Tetragonal La3Hg2 from first principles

La3Hg2 was built from La3Zn2 (I4/mmm) by replacing Zn by Cd, then replacing Cd by Hg.

The geometry is from r2SCAN (our DFT code, 500 eV cutoff) under symmetry constraints. Values from the hybrid HSE06 (our DFT code), PBEsol (our DFT code) and r2SCAN+SOC (our DFT code) follow a separate relaxation.

Computing times, on virtual CPUs of a shared AMD EPYC server
Method | k-points | One run
r2SCAN (our DFT code) | 10×10×10 | 73 s on 1 CPU
r2SCAN (VASP) | 10×10×10 | not given
PBEsol (our DFT code) | 10×10×10 | 47 s on 1 CPU
r2SCAN+SOC (our DFT code) | 10×10×10 | 84 s on 2 CPUs
MS0 (VASP) | 10×10×10 | not given
HSE06 (our DFT code) | 8×8×8 | 55 s on 8 CPUs
HSEsol (our DFT code) | 8×8×8 | 52 s on 8 CPUs
One run is the wall time to compute the 5-atom cell from scratch, at fixed geometry with those k-points, plus any analysis of its bands, orbitals and charges, which differs between methods.

HSE06 tends to make a metal's bands too wide and its moments too large, so a GGA is often nearer to measurement. The density of states is a broadened average over interpolated bands, and can be 20% or more from the value at the Fermi level itself.

Property | r2SCAN | HSE06 | PBEsol | r2SCAN+SOC
Formation energy (eV/atom) | −0.460 | −0.462 | −0.442 | −0.520
Volume per atom (Å³) | 30.68 | 31.56 | 28.80 | 30.42
Bulk modulus (GPa) | n/a | 37 | 38 | n/a
Density of states at E_F (states/eV per atom) | 1.29 | 1.08 | 1.13 | 1.26
Shear modulus (GPa) | n/a | n/a | 19 | n/a
Debye temperature from elasticity (K) | n/a | n/a | 155 | n/a
Highest phonon at Γ (cm⁻¹) | 90 | 94 | 95 | n/a

It has no band gap in r2SCAN, and the states at the Fermi level are mainly La d. It has none in HSE06 or HSEsol either. The machine-learned potential PET-OMAD-S has no result, as it relaxes the parent to another structure.

At 0 K, r2SCAN finds no imaginary vibration at the zone centre.

The crystal is tetragonal (I4/mmm). Its primitive cell in POSCAR format:
La3Hg2
1.0
-3.9214 0 0
0 -3.9214 0
1.9607 1.9607 9.9767
Hg La
2 3
Direct
0.3983 0.3983 0.7966
0.6017 0.6017 0.2034
0 0 0
0.1905 0.1905 0.3809
0.8095 0.8095 0.6191